Relaxed structures: CsUCuSe3

One point defect at a time was put into CsUCuSe3: Cu vacancy; Se vacancy (4-fold site); Cu-on-U antisite. The perfect cell has 36 atoms. In each cell the atoms and the lattice relaxed.

CsUCuSe3 (Cmcm), spin-polarized, relaxed in PBEsol:
{"group": "Cmcm", "cell": {"a": 4.035, "b": 15.814, "c": 10.496}, "sites": [["Cs", "4c", 0, 0.2573, 0.75], ["Cu", "4c", 0, 0.4686, 0.25], ["Se", "4c", 0, 0.0583, 0.25], ["Se", "8f", 0, 0.383, 0.0598], ["U", "4a", 0, 0, 0]]}

A neutral Se vacancy (4-fold site) in CsUCuSe3 (Cmcm), 36-atom cell, spin-polarized, relaxed in PBEsol:
{"group": "Amm2", "cell": {"a": 10.475, "b": 12.131, "c": 15.802}, "sites": [["Cs", "2a", 0, 0, 0.0742], ["Cs", "2b", 0.5, 0, 0.5888], ["Cs", "4d", 0, 0.168, 0.5761], ["Cs", "4e", 0.5, 0.1637, 0.0918], ["Cu", "2a", 0, 0, 0.8005], ["Cu", "2b", 0.5, 0, 0.8651], ["Cu", "4d", 0, 0.1667, 0.2998], ["Cu", "4e", 0.5, 0.1957, 0.3766], ["Se", "2a", 0, 0, 0.3907], ["Se", "4c", 0.1903, 0, 0.7144], ["Se", "4c", 0.309, 0, 0.9502], ["Se", "4d", 0, 0.1674, 0.8902], ["Se", "4e", 0.5, 0.1642, 0.7726], ["Se", "8f", 0.1935, 0.1647, 0.2151], ["Se", "8f", 0.3091, 0.1674, 0.4512], ["U", "4c", 0.2478, 0, 0.3347], ["U", "8f", 0.2494, 0.1662, 0.832]]}

A neutral Cu-on-U antisite in CsUCuSe3 (Cmcm), 36-atom cell, spin-polarized, relaxed in PBEsol:
{"group": "C2/m", "cell": {"a": 15.744, "b": 11.909, "c": 10.464, "beta": 90.1}, "sites": [["Cs", "4i", 0.2447, 0.5, 0.7507], ["Cs", "8j", 0.2419, 0.1654, 0.7594], ["Cu", "2a", 0, 0, 0], ["Cu", "4i", 0.0321, 0.5, 0.2485], ["Cu", "8j", 0.0356, 0.1682, 0.2566], ["Se", "4i", 0.052, 0, 0.7455], ["Se", "4i", 0.1116, 0.5, 0.0537], ["Se", "4i", 0.1188, 0.5, 0.4387], ["Se", "8j", 0.0575, 0.332, 0.7502], ["Se", "8j", 0.1129, 0.1581, 0.0592], ["Se", "8j", 0.1194, 0.1685, 0.4474], ["U", "2c", 0, 0, 0.5], ["U", "4g", 0, 0.3198, 0], ["U", "4h", 0, 0.3345, 0.5]]}
